Computed properties of InBiF4 (P21)

InBiF4 was built from TlBiF4 (P21; itself made from SnF2 by substitution) by replacing Tl by In.

How was it computed?
VASP relaxed the cell in PBE, with PBE PAW potentials (F, In_d, Bi_d), a 520 eV cutoff, Gaussian smearing of 0.02 eV. That geometry also served for the hybrid HSE06@PBE (GPAW). A copy was also relaxed with the machine-learned potential SevenNet-0.

Computing times, on virtual CPUs of a shared server
Method | k-points | One run
PBE (VASP) | 5×5×3 | not given
mBJ (VASP) | 5×5×3 | not given
HSE06@PBE (GPAW) | 3×3×2 | 2.5 min on 4 CPUs
SevenNet-0 | n/a | under 1 s on 1 CPU
One run is the wall time to compute the 12-atom cell from scratch, at fixed geometry with those k-points, plus any analysis of its bands, orbitals and charges, which differs between methods.

The relaxed crystal lies within 0.1 Å of the higher symmetry P-421m. In a test of crystals so near a higher symmetry, about one in twenty had stopped over 1 meV per atom short of its minimum. Spin-orbit coupling is left out of the properties listed below, though the crystal holds Bi.

What does the calculation predict?
Property | Method and value
Band gap (eV) | PBE gives 3.10, HSE06@PBE gives 3.93
Formation energy (eV/atom) | PBE gives −2.156, SevenNet-0 gives −2.142
Volume per atom (Å³) | PBE gives 22.22, SevenNet-0 gives 22.53
Harmonic-mean electron mass (m_e) | PBE gives 0.838
Harmonic-mean hole mass (m_e) | PBE gives 1.96

In PBE the gap is indirect; the valence edge is mainly In s and F p; the conduction edge is mainly Bi p, In p and F p.

What is known of its stability?
At 0 K, SevenNet-0 finds almost no stiffness against one strain.

Where are the atoms?
The crystal is monoclinic (P21). Its primitive cell in extended XYZ format, in Å:
12
Lattice="5.6406 0 -0.0108 0 5.6408 0 -0.0182 0 8.3812" pbc="T T T"
F 0.208 4.457 5.096
F 3.155 3.883 6.656
F 5.414 1.636 3.275
F 2.468 1.063 1.715
F 2.577 1.187 5.081
F 5.278 1.76 6.678
F 3.045 4.007 3.29
F 0.345 4.58 1.692
In 4.227 2.819 1.078
In 1.395 5.64 7.292
Bi 1.401 5.637 3.263
Bi 4.222 2.816 5.108

In has 6 F at 2.56 to 3.18 Å; Bi has 6 F at 2.16 to 2.48 Å.